Relaxed structures: IrGe2

In IrGe2, every Ir atom was replaced by Si, Co, Pd or Sn. Each began in the structure of IrGe2, and the atoms and the lattice relaxed within its symmetry.

SiGe2 (Pnnm), unstable to distortion according to a learned potential, relaxed in r2SCAN (our DFT code):
{"group": "Pnnm", "cell": {"a": 5.734, "b": 6.411, "c": 2.957}, "sites": [["Ge", "4g", 0.1573, 0.3658, 0], ["Si", "2a", 0, 0, 0]]}

SiGe2 (Pnnm), unstable to distortion according to a learned potential, relaxed in PBEsol (our DFT code):
{"group": "Pnnm", "cell": {"a": 5.812, "b": 6.484, "c": 2.839}, "sites": [["Ge", "4g", 0.1531, 0.3617, 0], ["Si", "2a", 0, 0, 0]]}

SiGe2 (Pnnm), unstable to distortion according to a learned potential, relaxed in GAM (VASP):
{"group": "Pnnm", "cell": {"a": 5.801, "b": 6.525, "c": 2.793}, "sites": [["Ge", "4g", 0.1567, 0.3582, 0], ["Si", "2a", 0, 0, 0]]}

SiGe2 (Pnnm), unstable to distortion according to a learned potential, relaxed in r2SCAN+rVV10 (our DFT code):
{"group": "Pnnm", "cell": {"a": 5.719, "b": 6.396, "c": 2.941}, "sites": [["Ge", "4g", 0.1569, 0.3655, 0], ["Si", "2a", 0, 0, 0]]}

SiGe2 (Pnnm), unstable to distortion according to a learned potential, relaxed in HSE12s (our DFT code):
{"group": "Pnnm", "cell": {"a": 5.656, "b": 6.407, "c": 2.98}, "sites": [["Ge", "4g", 0.1576, 0.3648, 0], ["Si", "2a", 0, 0, 0]]}

SiGe2 (Pnnm), unstable to distortion according to a learned potential, relaxed in HSE06 (our DFT code):
{"group": "Pnnm", "cell": {"a": 5.659, "b": 6.422, "c": 2.983}, "sites": [["Ge", "4g", 0.1578, 0.3647, 0], ["Si", "2a", 0, 0, 0]]}

CoGe2 (Pnnm), relaxed in r2SCAN+rVV10 (our DFT code):
{"group": "Pnnm", "cell": {"a": 5.645, "b": 5.752, "c": 2.739}, "sites": [["Co", "2a", 0, 0, 0], ["Ge", "4g", 0.1235, 0.6893, 0.5]]}

CoGe2 (Pnnm), relaxed in HSE12s (our DFT code):
{"group": "Pnnm", "cell": {"a": 5.587, "b": 5.757, "c": 2.74}, "sites": [["Co", "2a", 0, 0, 0], ["Ge", "4g", 0.1225, 0.6924, 0.5]]}

CoGe2 (Pnnm), relaxed in HSE06 (our DFT code):
{"group": "Pnnm", "cell": {"a": 5.605, "b": 5.767, "c": 2.742}, "sites": [["Co", "2a", 0, 0, 0], ["Ge", "4g", 0.1236, 0.6918, 0.5]]}

PdGe2 (Pnnm), relaxed in GAM (VASP):
{"group": "Pnnm", "cell": {"a": 6.185, "b": 6.266, "c": 2.921}, "sites": [["Ge", "4g", 0.1696, 0.3795, 0], ["Pd", "2a", 0, 0, 0]]}

PdGe2 (Pnnm), relaxed in HSE12s (our DFT code):
{"group": "Pnnm", "cell": {"a": 5.942, "b": 6.051, "c": 2.908}, "sites": [["Ge", "4g", 0.1732, 0.3809, 0], ["Pd", "2a", 0, 0, 0]]}

SnGe2 (Pnnm), unstable to distortion according to a learned potential, relaxed in r2SCAN (our DFT code):
{"group": "Pnnm", "cell": {"a": 6.283, "b": 7.058, "c": 3.163}, "sites": [["Ge", "4g", 0.1396, 0.3747, 0], ["Sn", "2a", 0, 0, 0]]}

SnGe2 (Pnnm), unstable to distortion according to a learned potential, relaxed in PBEsol (our DFT code):
{"group": "Pnnm", "cell": {"a": 6.301, "b": 7.147, "c": 3.059}, "sites": [["Ge", "4g", 0.1348, 0.3697, 0], ["Sn", "2a", 0, 0, 0]]}

SnGe2 (Pnnm), unstable to distortion according to a learned potential, relaxed in GAM (VASP):
{"group": "Pnnm", "cell": {"a": 6.625, "b": 7.367, "c": 3.184}, "sites": [["Ge", "4g", 0.1379, 0.3743, 0], ["Sn", "2a", 0, 0, 0]]}

SnGe2 (Pnnm), unstable to distortion according to a learned potential, relaxed in r2SCAN+rVV10 (our DFT code):
{"group": "Pnnm", "cell": {"a": 6.258, "b": 7.034, "c": 3.139}, "sites": [["Ge", "4g", 0.1392, 0.3741, 0], ["Sn", "2a", 0, 0, 0]]}

SnGe2 (Pnnm), unstable to distortion according to a learned potential, relaxed in HSE12s (our DFT code):
{"group": "Pnnm", "cell": {"a": 6.126, "b": 7.055, "c": 3.233}, "sites": [["Ge", "4g", 0.1414, 0.3743, 0], ["Sn", "2a", 0, 0, 0]]}

SnGe2 (Pnnm), unstable to distortion according to a learned potential, relaxed in HSE06 (our DFT code):
{"group": "Pnnm", "cell": {"a": 6.127, "b": 7.069, "c": 3.231}, "sites": [["Ge", "4g", 0.1412, 0.3741, 0], ["Sn", "2a", 0, 0, 0]]}

CoGe2 (Pnnm), held on the lattice of IrGe2, spin-polarized, relaxed in r2SCAN (our DFT code):
{"group": "Pnnm", "cell": {"a": 5.868, "b": 6.038, "c": 2.902}, "sites": [["Co", "2a", 0, 0, 0], ["Ge", "4g", 0.2212, 0.7806, 0.5]]}

CoGe2 (Pnnm), held on the lattice of IrGe2, spin-polarized, relaxed in PBEsol (our DFT code):
{"group": "Pnnm", "cell": {"a": 5.867, "b": 6.024, "c": 2.874}, "sites": [["Co", "2a", 0, 0, 0], ["Ge", "4g", 0.2237, 0.7808, 0.5]]}

CoGe2 (Pnnm), held on the lattice of IrGe2, spin-polarized, relaxed in GAM (VASP):
{"group": "Pnnm", "cell": {"a": 6.022, "b": 6.154, "c": 2.893}, "sites": [["Co", "2a", 0, 0, 0], ["Ge", "4g", 0.2247, 0.7745, 0.5]]}

CoGe2 (Pnnm), held on the lattice of IrGe2, spin-polarized, relaxed in r2SCAN+rVV10 (our DFT code):
{"group": "Pnnm", "cell": {"a": 5.859, "b": 6.016, "c": 2.889}, "sites": [["Co", "2a", 0, 0, 0], ["Ge", "4g", 0.2216, 0.7804, 0.5]]}
